Relaxed structures: MoAs2

A uniaxial stress strained MoAs2 along [001]. Positive strain is tensile. The atoms and the rest of the lattice relaxed, so that the only stress is the imposed one.

MoAs2 (C2/m), relaxed in r2SCAN+D3(BJ) (our DFT code):
{"group": "C2/m", "cell": {"a": 9.023, "b": 3.302, "c": 7.702, "beta": 119.35}, "sites": [["As", "4i", 0.0974, 0, 0.8947], ["As", "4i", 0.1451, 0.5, 0.5311], ["Mo", "4i", 0.1544, 0.5, 0.2022]]}

MoAs2 (C2/m), +1.5% uniaxial strain along [001], relaxed in r2SCAN (our DFT code):
{"group": "C2/m", "cell": {"a": 9.075, "b": 3.312, "c": 7.854, "beta": 119.81}, "sites": [["As", "4i", 0.097, 0, 0.8961], ["As", "4i", 0.1451, 0.5, 0.5299], ["Mo", "4i", 0.1548, 0.5, 0.2031]]}

MoAs2 (C2/m), +1.5% uniaxial strain along [001], relaxed in PBEsol (our DFT code):
{"group": "C2/m", "cell": {"a": 9.038, "b": 3.266, "c": 7.792, "beta": 119.64}, "sites": [["As", "4i", 0.0979, 0, 0.8939], ["As", "4i", 0.1455, 0.5, 0.5303], ["Mo", "4i", 0.1541, 0.5, 0.2021]]}

MoAs2 (C2/m), +1.5% uniaxial strain along [001], relaxed in r2SCAN+D3(BJ) (our DFT code):
{"group": "C2/m", "cell": {"a": 9.027, "b": 3.288, "c": 7.818, "beta": 119.8}, "sites": [["As", "4i", 0.0974, 0, 0.8957], ["As", "4i", 0.1446, 0.5, 0.5295], ["Mo", "4i", 0.155, 0.5, 0.2032]]}

MoAs2 (C2/m), +1.5% uniaxial strain along [001], relaxed in HSE06 (our DFT code):
{"group": "C2/m", "cell": {"a": 9.019, "b": 3.263, "c": 7.842, "beta": 120.02}, "sites": [["As", "4i", 0.0964, 0, 0.8944], ["As", "4i", 0.1435, 0.5, 0.528], ["Mo", "4i", 0.1558, 0.5, 0.2043]]}

MoAs2 (C2/m), +3% uniaxial strain along [001], relaxed in r2SCAN (our DFT code):
{"group": "C2/m", "cell": {"a": 9.085, "b": 3.3, "c": 7.97, "beta": 120.26}, "sites": [["As", "4i", 0.0971, 0, 0.8971], ["As", "4i", 0.1448, 0.5, 0.5288], ["Mo", "4i", 0.1552, 0.5, 0.204]]}

MoAs2 (C2/m), +3% uniaxial strain along [001], relaxed in PBEsol (our DFT code):
{"group": "C2/m", "cell": {"a": 9.042, "b": 3.256, "c": 7.907, "beta": 120.1}, "sites": [["As", "4i", 0.0979, 0, 0.8948], ["As", "4i", 0.1451, 0.5, 0.5289], ["Mo", "4i", 0.1547, 0.5, 0.203]]}

MoAs2 (C2/m), +3% uniaxial strain along [001], relaxed in r2SCAN+D3(BJ) (our DFT code):
{"group": "C2/m", "cell": {"a": 9.036, "b": 3.277, "c": 7.933, "beta": 120.25}, "sites": [["As", "4i", 0.0975, 0, 0.8966], ["As", "4i", 0.1444, 0.5, 0.5283], ["Mo", "4i", 0.1554, 0.5, 0.204]]}

MoAs2 (C2/m), +3% uniaxial strain along [001], relaxed in HSE06 (our DFT code):
{"group": "C2/m", "cell": {"a": 9.031, "b": 3.254, "c": 7.958, "beta": 120.47}, "sites": [["As", "4i", 0.0963, 0, 0.8952], ["As", "4i", 0.1434, 0.5, 0.5269], ["Mo", "4i", 0.1561, 0.5, 0.205]]}

MoAs2 (C2/m), +4.5% uniaxial strain along [001], relaxed in r2SCAN (our DFT code):
{"group": "C2/m", "cell": {"a": 9.098, "b": 3.29, "c": 8.086, "beta": 120.7}, "sites": [["As", "4i", 0.097, 0, 0.898], ["As", "4i", 0.1447, 0.5, 0.5279], ["Mo", "4i", 0.1555, 0.5, 0.2046]]}

MoAs2 (C2/m), +4.5% uniaxial strain along [001], relaxed in PBEsol (our DFT code):
{"group": "C2/m", "cell": {"a": 9.049, "b": 3.246, "c": 8.023, "beta": 120.53}, "sites": [["As", "4i", 0.0979, 0, 0.8958], ["As", "4i", 0.1449, 0.5, 0.5278], ["Mo", "4i", 0.1552, 0.5, 0.2038]]}

MoAs2 (C2/m), +4.5% uniaxial strain along [001], relaxed in r2SCAN+D3(BJ) (our DFT code):
{"group": "C2/m", "cell": {"a": 9.048, "b": 3.267, "c": 8.049, "beta": 120.69}, "sites": [["As", "4i", 0.0975, 0, 0.8976], ["As", "4i", 0.1442, 0.5, 0.5274], ["Mo", "4i", 0.1558, 0.5, 0.2046]]}

MoAs2 (C2/m), +4.5% uniaxial strain along [001], relaxed in HSE06 (our DFT code):
{"group": "C2/m", "cell": {"a": 9.048, "b": 3.246, "c": 8.074, "beta": 120.92}, "sites": [["As", "4i", 0.0962, 0, 0.8962], ["As", "4i", 0.1434, 0.5, 0.5261], ["Mo", "4i", 0.1565, 0.5, 0.2055]]}

MoAs2 (C2/m), +4.5% uniaxial strain along [001], relaxed in LDA (CP2K):
{"group": "C2/m", "cell": {"a": 8.989, "b": 3.23, "c": 7.984, "beta": 120.55}, "sites": [["As", "4i", 0.0983, 0, 0.8958], ["As", "4i", 0.1445, 0.5, 0.5273], ["Mo", "4i", 0.1555, 0.5, 0.204]]}

MoAs2 (C2/m), +4.5% uniaxial strain along [001], other dimensions held, relaxed in r2SCAN (our DFT code):
{"group": "C2/m", "cell": {"a": 9.167, "b": 3.326, "c": 8.086, "beta": 120.43}, "sites": [["As", "4i", 0.0964, 0, 0.8984], ["As", "4i", 0.1455, 0.5, 0.5291], ["Mo", "4i", 0.1547, 0.5, 0.2042]]}

MoAs2 (C2/m), +4.5% uniaxial strain along [001], other dimensions held, relaxed in PBEsol (our DFT code):
{"group": "C2/m", "cell": {"a": 9.137, "b": 3.278, "c": 8.023, "beta": 120.24}, "sites": [["As", "4i", 0.0974, 0, 0.8964], ["As", "4i", 0.1458, 0.5, 0.5292], ["Mo", "4i", 0.1543, 0.5, 0.2033]]}

MoAs2 (C2/m), +4.5% uniaxial strain along [001], other dimensions held, relaxed in r2SCAN+D3(BJ) (our DFT code):
{"group": "C2/m", "cell": {"a": 9.122, "b": 3.301, "c": 8.049, "beta": 120.43}, "sites": [["As", "4i", 0.0969, 0, 0.8979], ["As", "4i", 0.145, 0.5, 0.5286], ["Mo", "4i", 0.1551, 0.5, 0.2043]]}

MoAs2 (C2/m), +4.5% uniaxial strain along [001], other dimensions held, relaxed in HSE06 (our DFT code):
{"group": "C2/m", "cell": {"a": 9.109, "b": 3.275, "c": 8.074, "beta": 120.66}, "sites": [["As", "4i", 0.0957, 0, 0.8964], ["As", "4i", 0.1439, 0.5, 0.5271], ["Mo", "4i", 0.1559, 0.5, 0.2054]]}
